Trigonal Hf2TaSnS8 from first principles

The starting structure is that of HfS2 (P-3m1), with 1/4 of the Hf replaced by Ta and 1/4 of the Hf replaced by Sn in one ordered arrangement.

Method
Structure relaxed by r2SCAN+rVV10 in our DFT code. Relaxed separately: rVV10 (our DFT code) and LDA (VASP).

Computing times, on virtual CPUs of a shared AMD EPYC server
Method | k-points | One run
r2SCAN+rVV10 (our DFT code) | 10×10×2 | 1.8 min on 1 CPU
rVV10 (our DFT code) | 10×10×2 | 60 s on 1 CPU
LDA (VASP) | 10×10×2 | not given
r2SCAN-L (VASP) | 10×10×2 | not given
rSCAN (VASP) | 10×10×2 | not given
HSE06 (our DFT code) | 10×10×2 | 2.3 min on 8 CPUs
sX-LDA (VASP) | 10×10×2 | not given
One run is the wall time to compute the 12-atom cell from scratch, at fixed geometry with those k-points, plus any analysis of its bands, orbitals and charges, which differs between methods. sX-LDA (VASP) takes its exact exchange from every second k-point along each axis.

The formation energy's elemental references include the S8 molecule. The density of states is a broadened average over interpolated bands, and can be 20% or more from the value at the Fermi level itself.

Structure
The crystal is trigonal (P3m1). Its primitive cell in extended XYZ format, in Å:
12
Lattice="3.5739 0 0 -1.7869 3.095 0 0 0 23.6205" pbc="T T T"
S 1.787 1.032 4.412
S 0 2.063 1.419
S 1.787 1.032 10.37
S 0 2.063 7.338
S 1.787 1.032 16.307
S 0 2.063 13.36
S 1.787 1.032 22.113
S 0 2.063 19.162
Sn 0 0 11.864
Hf 0 0 23.577
Hf 0 0 5.875
Ta 0 0 17.735

Properties
Property | r2SCAN+rVV10 | rVV10 | LDA
Formation energy (eV/atom) | −1.379 | −1.232 | n/a
Volume per atom (Å³) | 21.77 | 22.23 | 20.25
Bulk modulus (GPa) | 40 | 41 | n/a
Density of states within 0.4 eV of E_F (states/eV per atom) | 0.21 | 0.23 | 0.21
Shear modulus (GPa) | 27 | 25 | n/a
Highest phonon at Γ (cm⁻¹) | n/a | 348 | n/a

It has no band gap in r2SCAN+rVV10, and the states at the Fermi level are mainly Ta d. It has none in HSE06 or sX-LDA either.

Stability
At 0 K, rVV10 finds no imaginary vibration at the zone centre.